Relaxed structures: ZrV2

The amount of Hf in strained ZrV2 was varied, by putting it in place of one Zr atom in cells of 24 and 12 atoms. In each cell the atoms and the lattice normal to the strained plane relaxed.

ZrV2 (I41/amd), under -1.2% of biaxial strain in the (001) plane, relaxed in PBEsol (GPAW):
{"group": "I4_1/amd", "origin": 2, "cell": {"a": 5.068, "c": 7.438}, "sites": [["V", "8c", 0, 0, 0], ["Zr", "4b", 0, 0.25, 0.375]]}

ZrV2 (I41/amd), under -1.2% of biaxial strain in the (001) plane, relaxed in SCAN (VASP):
{"group": "I4_1/amd", "origin": 2, "cell": {"a": 5.068, "c": 7.592}, "sites": [["V", "8c", 0, 0, 0], ["Zr", "4b", 0, 0.25, 0.375]]}

ZrV2 (I41/amd), under -1.2% of biaxial strain in the (001) plane, relaxed in vdW-DF2 (SIESTA):
{"group": "I4_1/amd", "origin": 2, "cell": {"a": 5.068, "c": 8.009}, "sites": [["V", "8c", 0, 0, 0], ["Zr", "4b", 0, 0.25, 0.375]]}

Hf substituting for Zr in ZrV2 (I41/amd), under -1.2% of biaxial strain in the (001) plane, 12.5% Hf, relaxed in PBEsol (GPAW):
{"group": "I-42m", "cell": {"a": 7.168, "c": 14.85}, "sites": [["Hf", "2a", 0, 0, 0], ["V", "8i", 0.1235, 0.1235, 0.8135], ["V", "8i", 0.1258, 0.1258, 0.3125], ["V", "16j", 0.1237, 0.373, 0.9379], ["Zr", "2b", 0, 0, 0.5], ["Zr", "4d", 0, 0.5, 0.25], ["Zr", "8i", 0.2496, 0.2496, 0.6249]]}

Hf substituting for Zr in ZrV2 (I41/amd), under -1.2% of biaxial strain in the (001) plane, 12.5% Hf, relaxed in vdW-DF2 (SIESTA):
{"group": "I-42m", "cell": {"a": 7.168, "c": 15.983}, "sites": [["Hf", "2a", 0, 0, 0], ["V", "8i", 0.1231, 0.1231, 0.8132], ["V", "8i", 0.1263, 0.1263, 0.3125], ["V", "16j", 0.1237, 0.3729, 0.9379], ["Zr", "2b", 0, 0, 0.5], ["Zr", "4d", 0, 0.5, 0.25], ["Zr", "8i", 0.2494, 0.2494, 0.6247]]}

Hf substituting for Zr in ZrV2 (I41/amd), under -1.2% of biaxial strain in the (001) plane, 25% Hf, relaxed in PBEsol (GPAW):
{"group": "P-4m2", "cell": {"a": 5.068, "c": 7.417}, "sites": [["Hf", "1d", 0, 0, 0.5], ["V", "4j", 0, 0.2484, 0.8729], ["V", "4k", 0.2479, 0.5, 0.6228], ["Zr", "1b", 0.5, 0.5, 0], ["Zr", "2g", 0, 0.5, 0.2502]]}

Hf substituting for Zr in ZrV2 (I41/amd), under -1.2% of biaxial strain in the (001) plane, 25% Hf, relaxed in SCAN (VASP):
{"group": "P-4m2", "cell": {"a": 5.068, "c": 7.477}, "sites": [["Hf", "1d", 0, 0, 0.5], ["V", "4j", 0, 0.2495, 0.8746], ["V", "4k", 0.2492, 0.5, 0.6247], ["Zr", "1b", 0.5, 0.5, 0], ["Zr", "2g", 0, 0.5, 0.2516]]}

Hf substituting for Zr in ZrV2 (I41/amd), under -1.2% of biaxial strain in the (001) plane, 25% Hf, relaxed in vdW-DF2 (SIESTA):
{"group": "P-4m2", "cell": {"a": 5.068, "c": 7.983}, "sites": [["Hf", "1d", 0, 0, 0.5], ["V", "4j", 0, 0.2489, 0.8737], ["V", "4k", 0.2482, 0.5, 0.6233], ["Zr", "1b", 0.5, 0.5, 0], ["Zr", "2g", 0, 0.5, 0.2509]]}
